Relaxed structures: AgAlO2

In AgAlO2, one O atom in 16 was replaced by P, S or Se. All runs used one cell of 32 atoms, in which the atoms and the lattice relaxed.

P substituting for O in AgAlO2 (P63/mmc), 1 in 16, relaxed in r2SCAN (VASP):
32
Lattice="5.7419 -0.0001 -0.0003 -2.8714 4.9636 -0.3234 0.0002 -0.7975 13.1574" pbc="T T T"
O -1.446 4.687 0.352
O 1.446 4.687 0.352
O 2.871 2.227 0.512
P 0 2.293 1.717
Ag 2.871 0.704 2.759
Ag -1.409 3.222 3.401
Ag 1.41 3.222 3.401
Ag 0 0.778 3.558
O -1.456 3.394 5.525
O 1.456 3.394 5.525
O 0 0.87 5.692
O 2.871 0.89 5.663
Al 0 4.288 6.389
Al 2.871 4.271 6.435
Al 1.453 1.769 6.541
Al 4.289 1.769 6.54
O 0 2.674 7.458
O 2.871 2.672 7.467
O 1.437 0.194 7.665
O 4.305 0.194 7.665
Ag 2.871 2.805 9.508
Ag 0 2.802 9.572
Ag 1.428 0.336 9.763
Ag 4.314 0.336 9.763
O 2.871 2.942 11.59
O 0 2.881 11.744
O 1.373 0.505 11.908
O 4.369 0.505 11.908
Al -1.519 2.229 12.644
Al 1.519 2.229 12.644
Al 0 -0.4 12.82
Al 2.871 -0.295 12.926

S substituting for O in AgAlO2 (P63/mmc), 1 in 16, relaxed in r2SCAN (VASP):
{"group": "P3m1", "cell": {"a": 5.818, "c": 12.506}, "sites": [["Ag", "1a", 0, 0, 0.2809], ["Ag", "1c", "2/3", "1/3", 0.7447], ["Ag", "3d", 0.1669, 0.3339, 0.7487], ["Ag", "3d", 0.5005, 0.0011, 0.2464], ["Al", "1b", "1/3", "2/3", 0.5001], ["Al", "1b", "1/3", "2/3", 0.9978], ["Al", "3d", 0.3359, 0.1679, 0.5042], ["Al", "3d", 0.3478, 0.1739, 0.9904], ["O", "1a", 0, 0, 0.4389], ["O", "1c", "2/3", "1/3", 0.5776], ["O", "1c", "2/3", "1/3", 0.9128], ["O", "3d", 0.1641, 0.3282, 0.9182], ["O", "3d", 0.1692, 0.3384, 0.5799], ["O", "3d", 0.5002, 0.0005, 0.4241], ["O", "3d", 0.5014, 0.0028, 0.0682], ["S", "1a", 0, 0, 0.1069]]}

S substituting for O in AgAlO2 (P63/mmc), 1 in 16, relaxed in PBEsol (Quantum ESPRESSO):
{"group": "P3m1", "cell": {"a": 5.823, "c": 12.455}, "sites": [["Ag", "1a", 0, 0, 0.2802], ["Ag", "1c", "2/3", "1/3", 0.7449], ["Ag", "3d", 0.167, 0.3341, 0.7486], ["Ag", "3d", 0.5006, 0.0012, 0.2466], ["Al", "1b", "1/3", "2/3", 0.4997], ["Al", "1b", "1/3", "2/3", 0.9983], ["Al", "3d", 0.336, 0.168, 0.5041], ["Al", "3d", 0.3475, 0.1737, 0.9904], ["O", "1a", 0, 0, 0.4384], ["O", "1c", "2/3", "1/3", 0.5782], ["O", "1c", "2/3", "1/3", 0.9124], ["O", "3d", 0.1645, 0.329, 0.9176], ["O", "3d", 0.1693, 0.3385, 0.5804], ["O", "3d", 0.5003, 0.0007, 0.4232], ["O", "3d", 0.5014, 0.0028, 0.0696], ["S", "1a", 0, 0, 0.1065]]}

Se substituting for O in AgAlO2 (P63/mmc), 1 in 16, relaxed in r2SCAN (VASP):
{"group": "P3m1", "cell": {"a": 5.824, "c": 12.671}, "sites": [["Ag", "1a", 0, 0, 0.2916], ["Ag", "1c", "2/3", "1/3", 0.7429], ["Ag", "3d", 0.1669, 0.3339, 0.7481], ["Ag", "3d", 0.5007, 0.0013, 0.2458], ["Al", "1b", "1/3", "2/3", 0.5015], ["Al", "1b", "1/3", "2/3", 0.9959], ["Al", "3d", 0.3369, 0.1684, 0.5067], ["Al", "3d", 0.351, 0.1755, 0.9854], ["O", "1a", 0, 0, 0.4458], ["O", "1c", "2/3", "1/3", 0.5786], ["O", "1c", "2/3", "1/3", 0.9083], ["O", "3d", 0.1627, 0.3254, 0.9162], ["O", "3d", 0.17, 0.3401, 0.5817], ["O", "3d", 0.5003, 0.0006, 0.4267], ["O", "3d", 0.5021, 0.0042, 0.0628], ["Se", "1a", 0, 0, 0.1148]]}

Se substituting for O in AgAlO2 (P63/mmc), 1 in 16, relaxed in PBEsol (Quantum ESPRESSO):
{"group": "P3m1", "cell": {"a": 5.829, "c": 12.611}, "sites": [["Ag", "1a", 0, 0, 0.2907], ["Ag", "1c", "2/3", "1/3", 0.7431], ["Ag", "3d", 0.167, 0.3341, 0.7481], ["Ag", "3d", 0.5007, 0.0014, 0.2461], ["Al", "1b", "1/3", "2/3", 0.5009], ["Al", "1b", "1/3", "2/3", 0.9968], ["Al", "3d", 0.3371, 0.1685, 0.5065], ["Al", "3d", 0.3506, 0.1753, 0.9855], ["O", "1a", 0, 0, 0.4452], ["O", "1c", "2/3", "1/3", 0.5791], ["O", "1c", "2/3", "1/3", 0.9081], ["O", "3d", 0.1633, 0.3265, 0.9157], ["O", "3d", 0.1701, 0.3403, 0.582], ["O", "3d", 0.5004, 0.0009, 0.4254], ["O", "3d", 0.5021, 0.0042, 0.0646], ["Se", "1a", 0, 0, 0.114]]}
